Gd3As2Bi (P-3m1)

This crystal was derived from Y3As2Bi (P-3m1) by replacing Y by Gd.

Method
PBEsol: plane-wave DFT (our DFT code), gave the structure
HSE06: hybrid DFT (our DFT code), relaxed for itself
MACE-MPA-0: machine-learned potential, relaxed for itself

Computing times, on virtual CPUs of a shared Intel Xeon server
Method | k-points | One run
PBEsol (our DFT code) | 10×10×4 | 1.9 min on 1 CPU
r2SCAN (our DFT code) | 10×10×4 | 80 s on 2 CPUs
rMS-RPBEl (VASP) | 10×10×4 | not given
HISS (our DFT code) | 8×8×3 | 56 s on 12 CPUs
HSE06 (our DFT code) | 8×8×3 | 51 s on 12 CPUs
MACE-MPA-0 | n/a | under 1 s on 1 CPU
One run is the wall time to compute the 6-atom cell from scratch, at fixed geometry with those k-points, plus any analysis of its bands, orbitals and charges, which differs between methods.

PBEsol: Without U the 4f levels lie too near the Fermi level. HSE06: An open 4f shell can settle in one of several states, which need not be the lowest. HSE06 tends to make a metal's bands too wide and its moments too large, so a GGA is often nearer to measurement. The density of states is a broadened average over interpolated bands, and can be 20% or more from the value at the Fermi level itself. Bulk Gd3As2Bi was computed with parallel spins. At its relaxed geometry under PBEsol, the lower of two antiparallel starts ends within 15 meV per magnetic atom, so the true order is left open.

Structure
The crystal is trigonal (P-3m1). Its primitive cell in fractional coordinates:
a, b, c = 4.182, 4.182, 10.494 Å; α, β, γ = 90°, 90°, 120°
As 0.3333 0.6667 0.842
As 0.6667 0.3333 0.158
Gd 0 0 0
Gd 0.3333 0.6667 0.3111
Gd 0.6667 0.3333 0.6889
Bi 0 0 0.5

Stability
At 0 K, PBEsol finds no imaginary vibration at the zone centre.

Properties
Formation energy (eV/atom): PBEsol gives −1.346, HSE06 gives −1.481, MACE-MPA-0 gives −1.318
Spin moment per atom (μB): PBEsol gives 3.49, HSE06 gives 3.51
Volume per atom (Å³): PBEsol gives 26.49, HSE06 gives 27.60, MACE-MPA-0 gives 27.71
Bulk modulus (GPa): PBEsol gives 70, MACE-MPA-0 gives 65
Density of states at E_F (states/eV per atom): PBEsol gives 0.26, HSE06 gives 0.14
Shear modulus (GPa): PBEsol gives 40, MACE-MPA-0 gives 37

It has no band gap in PBEsol, and the states at the Fermi level are mainly Gd d and Bi p. It has none in HISS or HSE06 either.